NbAu4 (I4/mmm)

The starting structure is a calculated one from the Alexandria database (agm005544298).

How was it computed?
The geometry is from r2SCAN (our DFT code, 500 eV cutoff) under symmetry constraints. Single-point runs followed with the hybrid HSE06 (our DFT code). Values from PBEsol (our DFT code) and the machine-learned potential PET-OMat-S follow a separate relaxation.

Computing times, on virtual CPUs of a shared AMD EPYC server
Method | k-points | One run
r2SCAN (our DFT code) | 13×13×13 | 88 s on 1 CPU
r2SCAN (VASP) | 13×13×13 | not given
PBEsol (our DFT code) | 13×13×13 | 52 s on 1 CPU
r2SCAN+SOC (our DFT code) | 13×13×13 | 1.8 min on 6 CPUs
OFR2 (VASP) | 13×13×13 | not given
HSE06 (our DFT code) | 12×12×12 | 46 s on 16 CPUs
HSEsol (our DFT code) | 12×12×12 | 40 s on 16 CPUs
PET-OMat-S | n/a | under 1 s on 1 CPU
PBEsol+DMFT (w2dynamics) | 12×12×12 | not given
One run is the wall time to compute the 5-atom cell from scratch, at fixed geometry with those k-points, plus any analysis of its bands, orbitals and charges, which differs between methods. DMFT's k-points and times are for primitive cells, which can have fewer atoms, and one run covers its bands and all the iterations of its loop.

HSE06 tends to make a metal's bands too wide and its moments too large, so a GGA is often nearer to measurement. The density of states is a broadened average over interpolated bands, and can be 20% or more from the value at the Fermi level itself.

Where are the atoms?
The crystal is tetragonal (I4/mmm). Its primitive cell in fractional coordinates:
a, b, c = 2.92, 2.92, 10.476 Å; α, β, γ = 98.01°, 81.99°, 90°
Nb 0 0 0
Au 0.1993 0.8007 0.6014
Au 0.8007 0.1993 0.3986
Au 0.4032 0.5968 0.1936
Au 0.5968 0.4032 0.8064

What does the calculation predict?
Property | r2SCAN | HSE06 | PBEsol | PET-OMat-S
Formation energy (eV/atom) | −0.102 | n/a | −0.111 | −0.096
Volume per atom (Å³) | 17.52 | n/a | 17.01 | 17.91
Bulk modulus (GPa) | n/a | n/a | 181 | 143
Density of states at E_F (states/eV per atom) | 0.48 | 0.38 | 0.50 | n/a
Shear modulus (GPa) | n/a | n/a | 38 | 28
Debye temperature from elasticity (K) | n/a | n/a | 194 | 170
Highest phonon at Γ (cm⁻¹) | n/a | n/a | 208 | 196

It has no band gap in r2SCAN, and the states at the Fermi level are mainly Nb d and Au d. It has none in HSE06 or HSEsol either. Dynamical mean-field theory (PBEsol+DMFT in w2dynamics; U = 3 eV and J = 0.48 eV on Nb d) describes the paramagnet at 600 K. Such results depend on U and J. The paramagnet is a Fermi liquid. It has a mass enhancement of 1.1 and no large unscreened d moment.

What is known of its stability?
At 0 K, PBEsol finds no imaginary vibration at the zone centre.